Relaxed structures: Nb2O5

Biaxial strain was applied to Nb2O5 in the (100) plane. Positive strain is tensile. The atoms and the rest of the lattice relaxed, so that the only stress is the imposed one.

Nb2O5 (C2/m), relaxed in HSE06 (our DFT code):
{"group": "C2/m", "cell": {"a": 12.827, "b": 3.814, "c": 3.979, "beta": 90.63}, "sites": [["Nb", "4i", 0.1464, 0.5, 0.068], ["O", "2b", 0, 0.5, 0], ["O", "4i", 0.1481, 0.5, 0.5092], ["O", "4i", 0.185, 0, 0.0046]]}

Nb2O5 (C2/m), relaxed in AM05 (VASP):
{"group": "C2/m", "cell": {"a": 12.874, "b": 3.817, "c": 3.965, "beta": 90.63}, "sites": [["Nb", "4i", 0.1464, 0.5, 0.0623], ["O", "2b", 0, 0.5, 0], ["O", "4i", 0.1484, 0.5, 0.5117], ["O", "4i", 0.1849, 0, 0.0041]]}

Nb2O5 (C2/m), relaxed in r2SCAN+rVV10 (our DFT code):
{"group": "C2/m", "cell": {"a": 12.876, "b": 3.817, "c": 3.967, "beta": 90.71}, "sites": [["Nb", "4i", 0.1464, 0.5, 0.066], ["O", "2b", 0, 0.5, 0], ["O", "4i", 0.1491, 0.5, 0.5141], ["O", "4i", 0.1848, 0, 0.0038]]}

Nb2O5 (C2/m), -1.5% biaxial strain in the (100) plane, relaxed in HSE06 (our DFT code):
{"group": "C2/m", "cell": {"a": 12.987, "b": 3.76, "c": 3.918, "beta": 90.61}, "sites": [["Nb", "4i", 0.145, 0.5, 0.0593], ["O", "2b", 0, 0.5, 0], ["O", "4i", 0.1472, 0.5, 0.5101], ["O", "4i", 0.1858, 0, 0.0008]]}

Nb2O5 (C2/m), -1.5% biaxial strain in the (100) plane, relaxed in PBEsol (our DFT code):
{"group": "C2/m", "cell": {"a": 13.044, "b": 3.762, "c": 3.9, "beta": 90.6}, "sites": [["Nb", "4i", 0.145, 0.5, 0.052], ["O", "2b", 0, 0.5, 0], ["O", "4i", 0.1479, 0.5, 0.5127], ["O", "4i", 0.186, 0, 0.9996]]}

Nb2O5 (C2/m), -1.5% biaxial strain in the (100) plane, relaxed in r2SCAN (our DFT code):
{"group": "C2/m", "cell": {"a": 13.072, "b": 3.766, "c": 3.921, "beta": 90.66}, "sites": [["Nb", "4i", 0.1448, 0.5, 0.0566], ["O", "2b", 0, 0.5, 0], ["O", "4i", 0.1478, 0.5, 0.512], ["O", "4i", 0.1858, 0, 0.9999]]}

Nb2O5 (C2/m), -1.5% biaxial strain in the (100) plane, relaxed in r2SCAN+rVV10 (our DFT code):
{"group": "C2/m", "cell": {"a": 13.051, "b": 3.759, "c": 3.908, "beta": 90.67}, "sites": [["Nb", "4i", 0.1448, 0.5, 0.0561], ["O", "2b", 0, 0.5, 0], ["O", "4i", 0.1483, 0.5, 0.5136], ["O", "4i", 0.1858, 0, 0.9998]]}

Nb2O5 (C2/m), -0.75% biaxial strain in the (100) plane, relaxed in HSE06 (our DFT code):
{"group": "C2/m", "cell": {"a": 12.903, "b": 3.789, "c": 3.948, "beta": 90.62}, "sites": [["Nb", "4i", 0.1457, 0.5, 0.0638], ["O", "2b", 0, 0.5, 0], ["O", "4i", 0.1477, 0.5, 0.5098], ["O", "4i", 0.1854, 0, 0.0027]]}

Nb2O5 (C2/m), -0.75% biaxial strain in the (100) plane, relaxed in PBEsol (our DFT code):
{"group": "C2/m", "cell": {"a": 12.955, "b": 3.791, "c": 3.929, "beta": 90.64}, "sites": [["Nb", "4i", 0.1458, 0.5, 0.0575], ["O", "2b", 0, 0.5, 0], ["O", "4i", 0.1484, 0.5, 0.5131], ["O", "4i", 0.1854, 0, 0.0016]]}

Nb2O5 (C2/m), -0.75% biaxial strain in the (100) plane, relaxed in r2SCAN (our DFT code):
{"group": "C2/m", "cell": {"a": 12.983, "b": 3.794, "c": 3.951, "beta": 90.69}, "sites": [["Nb", "4i", 0.1456, 0.5, 0.0617], ["O", "2b", 0, 0.5, 0], ["O", "4i", 0.1483, 0.5, 0.5122], ["O", "4i", 0.1853, 0, 0.0018]]}

Nb2O5 (C2/m), -0.75% biaxial strain in the (100) plane, relaxed in r2SCAN+rVV10 (our DFT code):
{"group": "C2/m", "cell": {"a": 12.962, "b": 3.788, "c": 3.938, "beta": 90.71}, "sites": [["Nb", "4i", 0.1456, 0.5, 0.0614], ["O", "2b", 0, 0.5, 0], ["O", "4i", 0.1487, 0.5, 0.514], ["O", "4i", 0.1853, 0, 0.0018]]}

Nb2O5 (C2/m), +0.75% biaxial strain in the (100) plane, relaxed in HSE06 (our DFT code):
{"group": "C2/m", "cell": {"a": 12.744, "b": 3.846, "c": 4.008, "beta": 90.6}, "sites": [["Nb", "4i", 0.1472, 0.5, 0.0716], ["O", "2b", 0, 0.5, 0], ["O", "4i", 0.1486, 0.5, 0.5085], ["O", "4i", 0.1846, 0, 0.0068]]}

Nb2O5 (C2/m), +0.75% biaxial strain in the (100) plane, relaxed in PBEsol (our DFT code):
{"group": "C2/m", "cell": {"a": 12.786, "b": 3.848, "c": 3.989, "beta": 90.66}, "sites": [["Nb", "4i", 0.1474, 0.5, 0.0668], ["O", "2b", 0, 0.5, 0], ["O", "4i", 0.1493, 0.5, 0.5129], ["O", "4i", 0.1843, 0, 0.0058]]}

Nb2O5 (C2/m), +0.75% biaxial strain in the (100) plane, relaxed in r2SCAN (our DFT code):
{"group": "C2/m", "cell": {"a": 12.816, "b": 3.852, "c": 4.011, "beta": 90.69}, "sites": [["Nb", "4i", 0.1471, 0.5, 0.0704], ["O", "2b", 0, 0.5, 0], ["O", "4i", 0.1492, 0.5, 0.5116], ["O", "4i", 0.1844, 0, 0.006]]}

Nb2O5 (C2/m), +0.75% biaxial strain in the (100) plane, relaxed in r2SCAN+rVV10 (our DFT code):
{"group": "C2/m", "cell": {"a": 12.791, "b": 3.845, "c": 3.998, "beta": 90.71}, "sites": [["Nb", "4i", 0.1472, 0.5, 0.0704], ["O", "2b", 0, 0.5, 0], ["O", "4i", 0.1496, 0.5, 0.5138], ["O", "4i", 0.1843, 0, 0.0058]]}

Nb2O5 (C2/m), +1.5% biaxial strain in the (100) plane, relaxed in HSE06 (our DFT code):
{"group": "C2/m", "cell": {"a": 12.669, "b": 3.875, "c": 4.037, "beta": 90.56}, "sites": [["Nb", "4i", 0.1478, 0.5, 0.075], ["O", "2b", 0, 0.5, 0], ["O", "4i", 0.149, 0.5, 0.5076], ["O", "4i", 0.1843, 0, 0.0089]]}

Nb2O5 (C2/m), +1.5% biaxial strain in the (100) plane, relaxed in PBEsol (our DFT code):
{"group": "C2/m", "cell": {"a": 12.706, "b": 3.877, "c": 4.018, "beta": 90.64}, "sites": [["Nb", "4i", 0.1481, 0.5, 0.0708], ["O", "2b", 0, 0.5, 0], ["O", "4i", 0.1497, 0.5, 0.5124], ["O", "4i", 0.1839, 0, 0.008]]}

Nb2O5 (C2/m), +1.5% biaxial strain in the (100) plane, relaxed in r2SCAN (our DFT code):
{"group": "C2/m", "cell": {"a": 12.737, "b": 3.88, "c": 4.041, "beta": 90.67}, "sites": [["Nb", "4i", 0.1478, 0.5, 0.0741], ["O", "2b", 0, 0.5, 0], ["O", "4i", 0.1496, 0.5, 0.511], ["O", "4i", 0.184, 0, 0.0081]]}

Nb2O5 (C2/m), +1.5% biaxial strain in the (100) plane, relaxed in AM05 (VASP):
{"group": "C2/m", "cell": {"a": 12.711, "b": 3.876, "c": 4.026, "beta": 90.6}, "sites": [["Nb", "4i", 0.1479, 0.5, 0.0705], ["O", "2b", 0, 0.5, 0], ["O", "4i", 0.1493, 0.5, 0.5105], ["O", "4i", 0.184, 0, 0.0084]]}

Nb2O5 (C2/m), +1.5% biaxial strain in the (100) plane, relaxed in r2SCAN+rVV10 (our DFT code):
{"group": "C2/m", "cell": {"a": 12.711, "b": 3.874, "c": 4.028, "beta": 90.69}, "sites": [["Nb", "4i", 0.1479, 0.5, 0.0744], ["O", "2b", 0, 0.5, 0], ["O", "4i", 0.1499, 0.5, 0.5134], ["O", "4i", 0.1839, 0, 0.008]]}

Nb2O5 (C2/m), +1.5% biaxial strain in the (100) plane, other dimensions held, relaxed in HSE06 (our DFT code):
{"group": "C2/m", "cell": {"a": 12.821, "b": 3.875, "c": 4.037, "beta": 90.61}, "sites": [["Nb", "4i", 0.1472, 0.5, 0.0703], ["O", "2b", 0, 0.5, 0], ["O", "4i", 0.1486, 0.5, 0.5032], ["O", "4i", 0.1849, 0, 0.0068]]}

Nb2O5 (C2/m), +1.5% biaxial strain in the (100) plane, other dimensions held, relaxed in PBEsol (our DFT code):
{"group": "C2/m", "cell": {"a": 12.87, "b": 3.877, "c": 4.018, "beta": 90.68}, "sites": [["Nb", "4i", 0.1473, 0.5, 0.0656], ["O", "2b", 0, 0.5, 0], ["O", "4i", 0.1492, 0.5, 0.5078], ["O", "4i", 0.1846, 0, 0.0059]]}

Nb2O5 (C2/m), +1.5% biaxial strain in the (100) plane, other dimensions held, relaxed in r2SCAN (our DFT code):
{"group": "C2/m", "cell": {"a": 12.899, "b": 3.88, "c": 4.041, "beta": 90.67}, "sites": [["Nb", "4i", 0.147, 0.5, 0.0691], ["O", "2b", 0, 0.5, 0], ["O", "4i", 0.1491, 0.5, 0.5064], ["O", "4i", 0.1846, 0, 0.006]]}

Nb2O5 (C2/m), +1.5% biaxial strain in the (100) plane, other dimensions held, relaxed in r2SCAN+rVV10 (our DFT code):
{"group": "C2/m", "cell": {"a": 12.877, "b": 3.874, "c": 4.028, "beta": 90.72}, "sites": [["Nb", "4i", 0.1471, 0.5, 0.069], ["O", "2b", 0, 0.5, 0], ["O", "4i", 0.1494, 0.5, 0.5086], ["O", "4i", 0.1846, 0, 0.0059]]}
